Relaxed structures: ScPtPd6

One point defect at a time was put into ScPtPd6: Pt vacancy; Pd-on-Pt antisite. The perfect cell has 32 atoms. Its lattice was held, and the atoms relaxed.

ScPtPd6 (P4/mmm), relaxed in r2SCAN (VASP):
{"group": "P4/mmm", "cell": {"a": 5.534, "c": 4.029}, "sites": [["Pd", "2f", 0, 0.5, 0], ["Pd", "4k", 0.2511, 0.2511, 0.5], ["Pt", "1c", 0.5, 0.5, 0], ["Sc", "1a", 0, 0, 0]]}

ScPtPd6 (P4/mmm), relaxed in PBEsol (Quantum ESPRESSO):
{"group": "P4/mmm", "cell": {"a": 5.49, "c": 3.983}, "sites": [["Pd", "2f", 0, 0.5, 0], ["Pd", "4k", 0.2514, 0.2514, 0.5], ["Pt", "1c", 0.5, 0.5, 0], ["Sc", "1a", 0, 0, 0]]}

A neutral Pt vacancy in ScPtPd6 (P4/mmm), 32-atom cell, relaxed in r2SCAN (VASP):
{"group": "I4/mmm", "cell": {"a": 11.067, "c": 8.057}, "sites": [["Pd", "8i", 0, 0.2501, 0], ["Pd", "8j", 0, 0.2502, 0.5], ["Pd", "16k", 0.1247, 0.3753, 0.25], ["Pd", "16m", 0.1231, 0.1231, 0.2529], ["Pt", "2a", 0, 0, 0], ["Pt", "4c", 0, 0.5, 0], ["Sc", "8h", 0.2481, 0.2481, 0]]}

A neutral Pt vacancy in ScPtPd6 (P4/mmm), 32-atom cell, relaxed in PBEsol (Quantum ESPRESSO):
{"group": "I4/mmm", "cell": {"a": 10.98, "c": 7.965}, "sites": [["Pd", "8i", 0, 0.25, 0], ["Pd", "8j", 0, 0.25, 0.5], ["Pd", "16k", 0.1245, 0.3755, 0.25], ["Pd", "16m", 0.1229, 0.1229, 0.2533], ["Pt", "2a", 0, 0, 0], ["Pt", "4c", 0, 0.5, 0], ["Sc", "8h", 0.248, 0.248, 0]]}

A neutral Pd-on-Pt antisite in ScPtPd6 (P4/mmm), 32-atom cell, relaxed in r2SCAN (VASP):
{"group": "I4/mmm", "cell": {"a": 11.067, "c": 8.057}, "sites": [["Pd", "2b", 0, 0, 0.5], ["Pd", "8i", 0, 0.2503, 0], ["Pd", "8j", 0, 0.2507, 0.5], ["Pd", "16k", 0.1245, 0.3755, 0.25], ["Pd", "16m", 0.1245, 0.1245, 0.2494], ["Pt", "2a", 0, 0, 0], ["Pt", "4c", 0, 0.5, 0], ["Sc", "8h", 0.2499, 0.2499, 0.5]]}

A neutral Pd-on-Pt antisite in ScPtPd6 (P4/mmm), 32-atom cell, relaxed in PBEsol (Quantum ESPRESSO):
{"group": "I4/mmm", "cell": {"a": 10.98, "c": 7.965}, "sites": [["Pd", "2b", 0, 0, 0.5], ["Pd", "8i", 0, 0.2502, 0], ["Pd", "8j", 0, 0.2506, 0.5], ["Pd", "16k", 0.1243, 0.3757, 0.25], ["Pd", "16m", 0.1244, 0.1244, 0.2494], ["Pt", "2a", 0, 0, 0], ["Pt", "4c", 0, 0.5, 0], ["Sc", "8h", 0.25, 0.25, 0.5]]}
